PbAlGaO4 (Cc)

This crystal was modelled from PbGa2O4 (Ama2) by replacing 50% of the Ga by Al in an ordered pattern.

VASP relaxed the cell in PBEsol, with PBE PAW potentials (O, Al, Ga_d, Pb_d), a 520 eV cutoff, Gaussian smearing of 0.02 eV. That geometry also served for the hybrid PBE0@PBE (GPAW). A copy was also relaxed with the machine-learned potential SevenNet-l3i5.

Computing times, on virtual CPUs of a shared server
Method | k-points | One run
PBEsol (VASP) | 3×6×6 | not given
r2SCAN (GPAW) | 3×6×6 | 31 min on 8 CPUs
PBE0@PBE (GPAW) | 2×3×3 | 4.5 min on 4 CPUs
SevenNet-l3i5 | n/a | 1.1 s on 1 CPU
One run is the wall time to compute the 14-atom cell from scratch, at fixed geometry with those k-points, plus any analysis of its bands, orbitals and charges, which differs between methods.

The PBE0@PBE k-mesh misses a band edge, which was reached by a step of 0.37 eV along the PBEsol bands. Spin-orbit coupling is left out of the properties listed below, though the crystal holds Pb.

The crystal is monoclinic (Cc). Its primitive cell in extended XYZ format, in Å:
14
Lattice="8.5195 0 0.0017 0.0005 4.6455 2.586 0.0005 -4.6455 2.586" pbc="T T T"
O 6.357 -1.77 1.703
O 2.097 1.77 1.702
O 4.25 -0.034 1.711
O 8.51 0.034 1.712
O 4.766 -1.691 4.132
O 3.772 -2.9 1.634
O 0.506 1.691 4.131
O 8.032 2.9 1.635
Al 4.722 -1.597 2.371
Al 0.462 1.597 2.37
Ga 3.818 1.615 2.39
Ga 8.077 -1.615 2.391
Pb 6.398 4.397 2.573
Pb 2.138 -4.397 2.572

Property | PBEsol | PBE0@PBE | SevenNet-l3i5
Band gap (eV) | 3.72 | 5.75 | n/a
Formation energy (eV/atom) | −2.133 | n/a | −2.081
Volume per atom (Å³) | 14.62 | n/a | 15.26
Bulk modulus (GPa) | n/a | n/a | 60

In PBEsol the gap is direct; the valence edge is mainly O p.

At 0 K, SevenNet-l3i5 finds no imaginary vibration in a supercell of 56 atoms. Its PBEsol energy of mixing from PbGa2O4 and PbAl2O4 in the Ama2 structure is +4 meV/atom.